Relaxed structures: VRhNi2

In VRhNi2, a fraction x of the V atoms was replaced by Ta. Every composition used one cell of 12 atoms with 3 of these sites, and the atoms and the lattice relaxed.

VRhNi2 (P4/mmm), relaxed in r2SCAN:
{"group": "P4/mmm", "cell": {"a": 3.569, "c": 3.701}, "sites": [["Ni", "2e", 0, 0.5, 0.5], ["Rh", "1c", 0.5, 0.5, 0], ["V", "1a", 0, 0, 0]]}

VRhNi2 (P4/mmm), relaxed in PBEsol:
{"group": "P4/mmm", "cell": {"a": 3.558, "c": 3.681}, "sites": [["Ni", "2e", 0, 0.5, 0.5], ["Rh", "1c", 0.5, 0.5, 0], ["V", "1a", 0, 0, 0]]}

VRhNi2 (P4/mmm), relaxed in r2SCAN+rVV10:
{"group": "P4/mmm", "cell": {"a": 3.559, "c": 3.687}, "sites": [["Ni", "2e", 0, 0.5, 0.5], ["Rh", "1c", 0.5, 0.5, 0], ["V", "1a", 0, 0, 0]]}

VRhNi2 (P4/mmm), relaxed in HSE06:
{"group": "P4/mmm", "cell": {"a": 3.545, "c": 3.709}, "sites": [["Ni", "2e", 0, 0.5, 0.5], ["Rh", "1c", 0.5, 0.5, 0], ["V", "1a", 0, 0, 0]]}

TaV2Rh3Ni6 (C2/m), relaxed in PBEsol:
{"group": "C2/m", "cell": {"a": 8.999, "b": 5.1, "c": 6.296, "beta": 91.55}, "sites": [["Ni", "4e", 0.25, 0.25, 0], ["Ni", "8j", 0.0823, 0.253, 0.6629], ["Rh", "2b", 0, 0.5, 0], ["Rh", "4i", 0.1709, 0, 0.3406], ["Ta", "2a", 0, 0, 0], ["V", "4i", 0.1661, 0.5, 0.3302]]}

TaV2Rh3Ni6 (C2/m), relaxed in r2SCAN+rVV10:
{"group": "C2/m", "cell": {"a": 9.009, "b": 5.1, "c": 6.301, "beta": 91.62}, "sites": [["Ni", "4e", 0.25, 0.25, 0], ["Ni", "8j", 0.0823, 0.2528, 0.6631], ["Rh", "2b", 0, 0.5, 0], ["Rh", "4i", 0.1709, 0, 0.3406], ["Ta", "2a", 0, 0, 0], ["V", "4i", 0.1662, 0.5, 0.3297]]}

TaV2Rh3Ni6 (C2/m), relaxed in HSE06:
{"group": "C2/m", "cell": {"a": 9.037, "b": 5.082, "c": 6.304, "beta": 92.14}, "sites": [["Ni", "4e", 0.25, 0.25, 0], ["Ni", "8j", 0.0819, 0.2521, 0.6639], ["Rh", "2b", 0, 0.5, 0], ["Rh", "4i", 0.1715, 0, 0.3415], ["Ta", "2a", 0, 0, 0], ["V", "4i", 0.1656, 0.5, 0.3301]]}

Ta2VRh3Ni6 (C2/m), spin-polarized, relaxed in PBEsol:
{"group": "C2/m", "cell": {"a": 9.071, "b": 5.158, "c": 6.359, "beta": 91.26}, "sites": [["Ni", "4f", 0.25, 0.25, 0.5], ["Ni", "8j", 0.0842, 0.2473, 0.1707], ["Rh", "2d", 0, 0.5, 0.5], ["Rh", "4i", 0.1628, 0, 0.8265], ["Ta", "4i", 0.1666, 0.5, 0.8369], ["V", "2c", 0, 0, 0.5]]}

TaRhNi2 (started in P4/mmm), relaxed in PBEsol:
{"group": "C2/m", "cell": {"a": 5.209, "b": 5.209, "c": 3.754, "beta": 90.01}, "sites": [["Ni", "4f", 0.25, 0.25, 0.5], ["Rh", "2b", 0, 0.5, 0], ["Ta", "2a", 0, 0, 0]]}

TaRhNi2 (P4/mmm), relaxed in r2SCAN+rVV10:
{"group": "P4/mmm", "cell": {"a": 3.684, "c": 3.758}, "sites": [["Ni", "2e", 0, 0.5, 0.5], ["Rh", "1c", 0.5, 0.5, 0], ["Ta", "1a", 0, 0, 0]]}

TaRhNi2 (started in P4/mmm), relaxed in HSE06:
{"group": "C2/m", "cell": {"a": 5.196, "b": 5.197, "c": 3.785, "beta": 90.01}, "sites": [["Ni", "4f", 0.25, 0.25, 0.5], ["Rh", "2b", 0, 0.5, 0], ["Ta", "2a", 0, 0, 0]]}
